Relaxed structures: Si2GeO6

In Si2GeO6, every Ge atom was replaced by C, Ti or Sn. Each began in the structure of Si2GeO6, and the atoms and the lattice relaxed within its symmetry.

SnSi2O6 (C222), held on the lattice of Si2GeO6, relaxed in PBEsol (VASP):
{"group": "C222", "cell": {"a": 5.143, "b": 9.047, "c": 5.67}, "sites": [["O", "4g", 0, 0.2534, 0], ["O", "8l", 0.2386, 0.1024, 0.3223], ["Si", "4k", 0.25, 0.25, 0.1647], ["Sn", "2c", 0, 0.5, 0.5]]}
